Relaxed structures: LaBiO3

Films of LaBiO3 with (010) faces were cut to different thicknesses. Each has the bulk's composition, and bare surfaces. Indices refer to the conventional cell of the ordered crystal (P21/c). The in-plane lattice was held at the bulk's, and all atoms relaxed.

The (010) surface of LaBiO3 (P21/c), 6.3 Å film, relaxed in PBEsol:
20
Lattice="7.7111 0.0004 0 -1.0984 6.8761 0 0 0 18.5225" pbc="T T F"
O 4.564 3.285 6.915
O 7.11 2.001 6.964
Bi 6.521 3.933 7.537
Bi 2.68 4.118 7.778
La 1.059 0.829 8.006
La 4.956 1.048 7.963
O 1.983 6.358 7.971
O 5.686 6.452 8.319
O 2.97 2.149 8.938
O 0.726 3.871 9.126
O 5.887 3.006 9.397
O 3.643 4.727 9.585
O 0.927 0.425 10.203
La 5.554 6.048 10.516
O 4.63 0.518 10.552
La 1.657 5.829 10.559
Bi 3.933 2.758 10.744
Bi 0.091 2.943 10.986
O 2.049 3.592 11.608
O -0.497 4.876 11.558

The (010) surface of LaBiO3 (P21/c), 6.3 Å film, relaxed in r2SCAN:
20
Lattice="7.779 -0.1338 0 -1.2277 7.088 0 0 0 18.5225" pbc="T T F"
O 4.566 3.269 6.944
O 7.167 1.975 7.014
Bi 6.545 3.878 7.566
Bi 2.713 4.151 7.789
La 1.037 0.782 7.976
La 4.963 0.978 8.019
O 1.878 6.497 8.038
O 5.575 6.585 8.345
O 2.915 2.203 8.917
O 0.684 3.958 9.116
O 5.867 2.996 9.406
O 3.636 4.752 9.606
O 0.977 0.369 10.178
O 4.673 0.457 10.485
La 1.589 5.976 10.503
La 5.514 6.172 10.547
Bi 3.839 2.803 10.734
Bi 0.007 3.076 10.957
O -0.616 4.979 11.508
O 1.985 3.685 11.578

The (010) surface of LaBiO3 (P21/c), 9.5 Å film, relaxed in PBEsol:
30
Lattice="7.7111 0.0004 0 -1.0984 6.8761 0 0 0 21.686" pbc="T T F"
O 4.53 3.27 7.164
Bi 6.496 4.082 7.641
O 2.372 6.401 7.579
O 7.357 2.059 7.828
Bi 2.589 4.198 7.864
La 5.035 1.08 8.22
La 1.263 0.45 8.332
O 5.678 6.264 8.38
O 2.858 1.965 9.155
O 0.44 4.876 9.173
O 5.763 3.383 9.67
O 3.384 4.643 9.749
La 5.575 5.753 10.637
Bi -0.017 2.781 10.718
O 0.933 0.43 10.813
O 4.789 0.431 10.873
Bi 3.839 2.781 10.968
La 1.719 5.753 11.049
O -0.472 4.643 11.937
O 1.907 3.383 12.016
O 6.714 1.966 12.531
O 4.295 4.876 12.513
O 1.823 6.264 13.306
La 5.118 0.45 13.354
La 1.179 1.08 13.466
Bi 6.445 4.198 13.822
O 3.502 2.059 13.858
Bi 2.64 4.081 14.045
O 6.228 6.401 14.107
O 0.674 3.27 14.522

The (010) surface of LaBiO3 (P21/c), 9.5 Å film, relaxed in r2SCAN:
30
Lattice="7.779 -0.1338 0 -1.2277 7.088 0 0 0 21.686" pbc="T T F"
O 4.526 3.4 7.163
Bi 6.562 4.042 7.69
O 2.323 6.46 7.662
O 7.367 2.04 7.819
Bi 2.644 4.26 7.775
La 5.092 0.976 8.289
La 1.229 0.457 8.374
O 5.609 6.43 8.445
O 2.856 1.956 9.107
O 0.201 5.052 9.268
O 5.721 3.356 9.686
O 3.308 4.628 9.717
La 5.559 5.787 10.67
O 4.878 0.347 10.799
Bi -0.152 2.882 10.789
O 0.989 0.414 10.887
Bi 3.738 2.815 10.897
La 1.67 5.854 11.016
O 1.832 3.423 12
O -0.581 4.695 11.969
O 4.09 4.985 12.418
O 6.746 1.889 12.579
O 1.719 6.497 13.241
La 5.118 0.39 13.312
La 1.203 1.043 13.397
O 3.477 2.107 13.867
Bi 6.533 4.193 13.911
Bi 2.673 4.109 13.996
O 6.212 6.393 14.024
O 0.637 3.467 14.523

The (010) surface of LaBiO3 (P21/c), 12.7 Å film, relaxed in PBEsol:
40
Lattice="7.7111 0.0004 0 -1.0984 6.8761 0 0 0 24.8495" pbc="T T F"
O 7.111 2.106 6.836
O 4.625 3.494 6.866
O 2.058 6.449 7.322
La 4.968 1.148 7.447
Bi 6.624 4.056 7.451
Bi 2.626 4.353 7.683
La 1.121 0.941 8.037
O 5.57 6.733 8.331
O 3.218 1.907 8.834
O 0.835 3.488 8.845
O 5.876 3.577 9.425
O 3.374 4.843 9.644
O 1.047 0.256 10.2
La 5.566 5.949 10.44
Bi 3.861 2.859 10.596
Bi -0.014 2.809 10.846
La 1.674 5.915 11.177
O 4.896 0.283 11.462
O 1.967 3.357 11.649
O -0.462 4.748 11.681
O 7.075 2.128 13.169
O 4.646 3.519 13.201
O 1.717 6.594 13.388
La 4.939 0.962 13.672
Bi 6.626 4.067 14.004
Bi 2.752 4.018 14.253
La 1.046 0.928 14.409
O 5.566 6.621 14.649
O 3.238 2.033 15.206
O 0.737 3.3 15.425
O 5.778 3.389 16.004
O 3.395 4.97 16.015
O 1.042 0.143 16.519
La 5.492 5.935 16.812
Bi 3.987 2.524 17.166
Bi -0.011 2.821 17.398
La 1.645 5.729 17.403
O 4.555 0.427 17.528
O 1.988 3.382 17.984
O -0.498 4.771 18.014
